Relaxed structures: GaAs

In GaAs, a fraction x of the Ga atoms was replaced by B. Every composition used one cell of 8 atoms with 4 of these sites, and the atoms and the lattice relaxed.

GaAs (F-43m), relaxed in PBE+D4 (VASP):
{"group": "F-43m", "cell": {"a": 5.666}, "sites": [["As", "4c", 0.25, 0.25, 0.25], ["Ga", "4a", 0, 0, 0]]}

GaAs (F-43m), relaxed in TPSS (VASP):
{"group": "F-43m", "cell": {"a": 5.708}, "sites": [["As", "4c", 0.25, 0.25, 0.25], ["Ga", "4a", 0, 0, 0]]}

GaAs (F-43m), relaxed in PBE (SIESTA):
{"group": "F-43m", "cell": {"a": 5.787}, "sites": [["As", "4c", 0.25, 0.25, 0.25], ["Ga", "4a", 0, 0, 0]]}

Ga3BAs4 (P-43m), relaxed in PBEsol (GPAW):
{"group": "P-43m", "cell": {"a": 5.463}, "sites": [["As", "4e", 0.2272, 0.2272, 0.2272], ["B", "1a", 0, 0, 0], ["Ga", "3c", 0, 0.5, 0.5]]}

Ga3BAs4 (P-43m), relaxed in PBE+D4 (VASP):
{"group": "P-43m", "cell": {"a": 5.444}, "sites": [["As", "4e", 0.2278, 0.2278, 0.2278], ["B", "1a", 0, 0, 0], ["Ga", "3c", 0, 0.5, 0.5]]}

Ga3BAs4 (P-43m), relaxed in TPSS (VASP):
{"group": "P-43m", "cell": {"a": 5.486}, "sites": [["As", "4e", 0.2284, 0.2284, 0.2284], ["B", "1a", 0, 0, 0], ["Ga", "3c", 0, 0.5, 0.5]]}

Ga3BAs4 (P-43m), relaxed in PBE (SIESTA):
{"group": "P-43m", "cell": {"a": 5.556}, "sites": [["As", "4e", 0.2278, 0.2278, 0.2278], ["B", "1a", 0, 0, 0], ["Ga", "3c", 0, 0.5, 0.5]]}

GaBAs2 (P-4m2), relaxed in PBEsol (GPAW):
{"group": "P-4m2", "cell": {"a": 3.655, "c": 5.386}, "sites": [["As", "2g", 0, 0.5, 0.7893], ["B", "1a", 0, 0, 0], ["Ga", "1c", 0.5, 0.5, 0.5]]}

GaBAs2 (P-4m2), relaxed in PBE+D4 (VASP):
{"group": "P-4m2", "cell": {"a": 3.645, "c": 5.365}, "sites": [["As", "2g", 0, 0.5, 0.7881], ["B", "1a", 0, 0, 0], ["Ga", "1c", 0.5, 0.5, 0.5]]}

GaBAs2 (P-4m2), relaxed in TPSS (VASP):
{"group": "P-4m2", "cell": {"a": 3.676, "c": 5.398}, "sites": [["As", "2g", 0, 0.5, 0.7868], ["B", "1a", 0, 0, 0], ["Ga", "1c", 0.5, 0.5, 0.5]]}

GaBAs2 (P-4m2), relaxed in PBE (SIESTA):
{"group": "P-4m2", "cell": {"a": 3.719, "c": 5.46}, "sites": [["As", "2g", 0, 0.5, 0.7876], ["B", "1a", 0, 0, 0], ["Ga", "1c", 0.5, 0.5, 0.5]]}

GaB3As4 (P-43m), relaxed in PBEsol (GPAW):
{"group": "P-43m", "cell": {"a": 5.019}, "sites": [["As", "4e", 0.2672, 0.2672, 0.2672], ["B", "3c", 0, 0.5, 0.5], ["Ga", "1a", 0, 0, 0]]}

GaB3As4 (P-43m), relaxed in PBE+D4 (VASP):
{"group": "P-43m", "cell": {"a": 5.005}, "sites": [["As", "4e", 0.2667, 0.2667, 0.2667], ["B", "3c", 0, 0.5, 0.5], ["Ga", "1a", 0, 0, 0]]}

GaB3As4 (P-43m), relaxed in TPSS (VASP):
{"group": "P-43m", "cell": {"a": 5.047}, "sites": [["As", "4e", 0.266, 0.266, 0.266], ["B", "3c", 0, 0.5, 0.5], ["Ga", "1a", 0, 0, 0]]}

GaB3As4 (P-43m), relaxed in PBE (SIESTA):
{"group": "P-43m", "cell": {"a": 5.102}, "sites": [["As", "4e", 0.2664, 0.2664, 0.2664], ["B", "3c", 0, 0.5, 0.5], ["Ga", "1a", 0, 0, 0]]}

BAs (F-43m), relaxed in TPSS (VASP):
{"group": "F-43m", "cell": {"a": 4.809}, "sites": [["As", "4c", 0.25, 0.25, 0.25], ["B", "4a", 0, 0, 0]]}

BAs (F-43m), relaxed in PBE (SIESTA):
{"group": "F-43m", "cell": {"a": 4.853}, "sites": [["As", "4c", 0.25, 0.25, 0.25], ["B", "4a", 0, 0, 0]]}
